Sr3Zn4Sb4 (Immm)

The starting structure is that of Li4Sr3Sb4 (Immm), with Li replaced by Zn.

Structure relaxed by PBEsol in a DFT program.

Computing times, on virtual CPUs of a shared Intel Xeon (Granite Rapids) server
Method | k-points | One run
PBEsol | 8×8×8 | 1.8 min on 2 CPUs
r2SCAN | 8×8×8 | 4.6 min on 2 CPUs
One run is the wall time to compute the 11-atom cell from scratch, at fixed geometry with those k-points, plus any analysis of its bands, orbitals and charges, which differs between methods.

The density of states is a broadened average over interpolated bands, and can be 20% or more from the value at the Fermi level itself.

data_Sr3Zn4Sb4
_symmetry_space_group_name_H-M 'Immm'
_symmetry_Int_Tables_number 71
_cell_length_a 4.973
_cell_length_b 7.358
_cell_length_c 15.303
_cell_angle_alpha 90
_cell_angle_beta 90
_cell_angle_gamma 90
loop_
_atom_site_label
_atom_site_fract_x
_atom_site_fract_y
_atom_site_fract_z
Zn1 0 0.1807 0.1725
Sr1 0.5 0 0
Sr2 0 0 0.3713
Sb1 0 0.2895 0
Sb2 0.5 0 0.2155

Property | PBEsol
Formation energy (eV/atom) | −0.486
Volume per atom (Å³) | 25.45
Density of states within 0.4 eV of E_F (states/eV per atom) | 0.36
Highest phonon at Γ (cm⁻¹) | 152

It has no band gap in PBEsol. The machine-learned potential PET-MAD-S 1.6 has no result, as it relaxes the parent to another structure.

At 0 K, PBEsol finds almost no stiffness against one strain.